Tetragonal VHg5Ag2 from first principles

This crystal was modelled from MnAu5Ag2 (I4/mmm) by replacing Mn by V, then replacing Au by Hg.

The geometry is from r2SCAN (our DFT code, 500 eV cutoff) under symmetry constraints. Single-point runs followed with the hybrid HSE06 (our DFT code). Values from PBEsol (our DFT code) follow a separate relaxation.

Computing times, on virtual CPUs of a shared AMD EPYC server
Method | k-points | One run
r2SCAN (our DFT code) | 10×10×10 | 4.6 min on 2 CPUs
r2SCAN (VASP) | 10×10×10 | not given
PBEsol (our DFT code) | 10×10×10 | 2.5 min on 2 CPUs
r2SCAN (our DFT code, second run) | 10×10×10 | 2 min on 2 CPUs
HSE06 (our DFT code) | 8×8×8 | 1.9 min on 16 CPUs
HSEsol (our DFT code) | 8×8×8 | 2.5 min on 16 CPUs
PBEsol+DMFT (w2dynamics) | 8×8×8 | not given
One run is the wall time to compute the 8-atom cell from scratch, at fixed geometry with those k-points, plus any analysis of its bands, orbitals and charges, which differs between methods. DMFT's k-points and times are for primitive cells, which can have fewer atoms, and one run covers its bands and all the iterations of its loop.

r2SCAN tends to overstate a metal's moments. HSE06 tends to make a metal's bands too wide and its moments too large, so a GGA is often nearer to measurement. The density of states is a broadened average over interpolated bands, and can be 20% or more from the value at the Fermi level itself. Bulk VHg5Ag2 was computed with parallel spins. At its relaxed geometry under PBEsol, the lower of two antiparallel starts ends about 40 meV per magnetic atom higher, and no other order was tried.

The crystal is tetragonal (I4/mmm). Its primitive cell in extended XYZ format, in Å:
8
Lattice="0 -4.3551 0 -4.3551 0 0 2.1775 -2.1775 -8.4692" pbc="T T T"
V 0 0 0
Ag -2.178 -2.178 -4.309
Ag 0 -4.355 -4.16
Hg -2.178 -2.178 0
Hg -2.178 -4.355 -6.309
Hg 0 -2.178 -2.16
Hg 0 -2.178 -6.309
Hg -2.178 -4.355 -2.16

At 0 K, PBEsol finds no imaginary vibration at the zone centre. In r2SCAN it is unstable against its elements.

Property | Method and value
Formation energy (eV/atom) | r2SCAN gives 0.136, PBEsol gives 0.136
Spin moment per atom (μB) | r2SCAN gives 0.41, HSE06 gives 0.43, PBEsol gives 0.36
Volume per atom (Å³) | r2SCAN gives 20.08, PBEsol gives 19.11
Bulk modulus (GPa) | PBEsol gives 89
Density of states at E_F (states/eV per atom) | r2SCAN gives 0.34, HSE06 gives 0.27, PBEsol gives 0.49
Shear modulus (GPa) | PBEsol gives 20

It has no band gap in r2SCAN. It has none in HSE06 or HSEsol either. The machine-learned potential PET-OMat-S disagrees on the bulk modulus, giving 57 GPa. Dynamical mean-field theory (PBEsol+DMFT in w2dynamics; U = 4.9 eV and J = 0.64 eV on V d) describes the paramagnet at 600 K. Such results depend on U and J. The paramagnet is a bad metal, in which d electrons of V scatter too strongly to form quasiparticles, so it has no mass enhancement. It has unscreened d moments of up to 3.8 μB.